Relaxed structures: SnSi5C4Ge2

Biaxial strain was applied to SnSi5C4Ge2 in the (10-10) plane. Positive strain is tensile. Indices refer to the conventional cell of the ordered crystal (P3m1). The atoms and the rest of the lattice relaxed, so that the only stress is the imposed one.

SnSi5C4Ge2 (P3m1), -1.5% biaxial strain in the (10-10) plane, relaxed in PBE (VASP):
{"group": "Cm", "cell": {"a": 5.976, "b": 3.368, "c": 17.1, "beta": 90.14}, "sites": [["C", "2a", 0.1647, 0.5, 0.5397], ["C", "2a", 0.3328, 0, 0.0552], ["C", "2a", 0.3348, 0, 0.6814], ["C", "2a", 0.4952, 0.5, 0.397], ["Ge", "2a", 0.0086, 0, 0.8564], ["Ge", "2a", 0.163, 0.5, 0.2289], ["Si", "2a", 0.1623, 0.5, 0.3672], ["Si", "2a", 0.1676, 0.5, 0.6496], ["Si", "2a", 0.334, 0, 0.1636], ["Si", "2a", 0.337, 0, 0.7913], ["Si", "2a", 0.4972, 0.5, 0.5084], ["Sn", "2a", 0.0026, 0, 0.0076]]}

SnSi5C4Ge2 (P3m1), +3% biaxial strain in the (10-10) plane, relaxed in PBE (VASP):
{"group": "Cm", "cell": {"a": 5.803, "b": 3.522, "c": 17.881, "beta": 90.06}, "sites": [["C", "2a", 0.0072, 0, 0.6008], ["C", "2a", 0.1704, 0.5, 0.4591], ["C", "2a", 0.3317, 0, 0.9431], ["C", "2a", 0.3324, 0, 0.3185], ["Ge", "2a", 0.1729, 0.5, 0.7709], ["Ge", "2a", 0.4885, 0.5, 0.1451], ["Si", "2a", 0.005, 0, 0.4919], ["Si", "2a", 0.1666, 0.5, 0.3516], ["Si", "2a", 0.1723, 0.5, 0.6322], ["Si", "2a", 0.3298, 0, 0.8377], ["Si", "2a", 0.3316, 0, 0.2109], ["Sn", "2a", 0.4915, 0.5, 0.9919]]}

SnSi5C4Ge2 (P3m1), +3% biaxial strain in the (10-10) plane, other dimensions held, relaxed in PBE (VASP):
{"group": "Cm", "cell": {"a": 5.923, "b": 3.522, "c": 17.881, "beta": 90.0}, "sites": [["C", "2a", 0.1668, 0.5, 0.3179], ["C", "2a", 0.1674, 0.5, 0.9432], ["C", "2a", 0.3312, 0, 0.4591], ["C", "2a", 0.4965, 0.5, 0.6014], ["Ge", "2a", 0.006, 0, 0.1455], ["Ge", "2a", 0.33, 0, 0.7723], ["Si", "2a", 0.1677, 0.5, 0.2097], ["Si", "2a", 0.168, 0.5, 0.8369], ["Si", "2a", 0.33, 0, 0.6332], ["Si", "2a", 0.3339, 0, 0.3514], ["Si", "2a", 0.498, 0.5, 0.4922], ["Sn", "2a", 0.0045, 0, 0.9911]]}
